Orthorhombic Pb3SnSeTeS2 from first principles

Pb3SnSeTeS2 was modelled from Pb3SnSeTe3 (Pmm2; itself made from PbTe by substitution) by replacing 66.7% of the Te by S in an ordered pattern.

Method
Structure relaxed by HSE06 in the program VASP. Relaxed separately: r2SCAN (VASP), the machine-learned potential MACE-MPA-0 and MS-B86bl (VASP).

Computing times, on virtual CPUs of a shared Intel Xeon server
Method | k-points | One run
HSE06 (VASP) | 4×3×2 | 5.1 min on 16 CPUs
r2SCAN (VASP) | 6×4×3 | 6 min on 1 CPU
MS-B86bl (VASP) | 6×4×3 | 2.3 min on 2 CPUs
SCAN (VASP) | 6×4×3 | 2.4 min on 1 CPU
TPSSh (VASP) | 3×3×2 | 2.5 min on 8 CPUs
MACE-MPA-0 | n/a | under 1 s on 1 CPU
One run is the wall time to compute the 8-atom cell from scratch, at fixed geometry with those k-points, plus any analysis of its bands, orbitals and charges, which differs between methods. Semilocal runs correct the energies, forces and stresses of HSE06 (VASP) for a coarse k-mesh, and a single run's time leaves them out.

A machine-learned potential finds that this structure, once disturbed, distorts and gains at least 13 meV per atom. Spin-orbit coupling is left out of the properties listed below, though the crystal holds Pb and Te. The formation energy's elemental references include the S8 molecule. MS-B86bl is a meta-GGA “made simple”, meant for molecules on metals. MS-B86bl typically makes a semiconductor's gap 0.8 eV too narrow. The HSE06 k-mesh is coarse, which can put its gap about 0.05 eV off.

Structure
The crystal is orthorhombic (Pmm2). Its primitive cell in fractional coordinates:
a, b, c = 4.313, 6.151, 8.846 Å; α, β, γ = 90°, 90°, 90°
Se 0.5 0.5 0.7435
Sn 0 0.5 0.9856
S 0 0 0.9842
S 0 0 0.4894
Te 0.5 0.5 0.2307
Pb 0 0.5 0.5115
Pb 0.5 0 0.2792
Pb 0.5 0 0.7759

Sn has 2 S at 3.08, 2 Se at 3.04 and 2 Te at 3.06 Å.

Stability
The polar vibrations of monochalcogenides of Ge, Sn or Pb are sensitive to the pseudopotential, the basis and, with a narrow gap or none, the k-mesh. Under one functional, two programs can differ on them by tens of cm⁻¹, and even on whether the cell is stable, so a difference between methods needn't come from the functional. At 0 K, PBEsol in the program VASP finds it unstable, with imaginary vibration at the zone centre (down to 105i cm⁻¹).

Properties
Method | Band gap (eV) | Formation energy (eV/atom) | Volume per atom (Å³)
HSE06 | 0.42 | −0.449 | 29.34
r2SCAN | 0.23 | −0.522 | 29.44
MACE-MPA-0 | n/a | −0.455 | 30.15
MS-B86bl | 0.17 | −0.355 | 29.58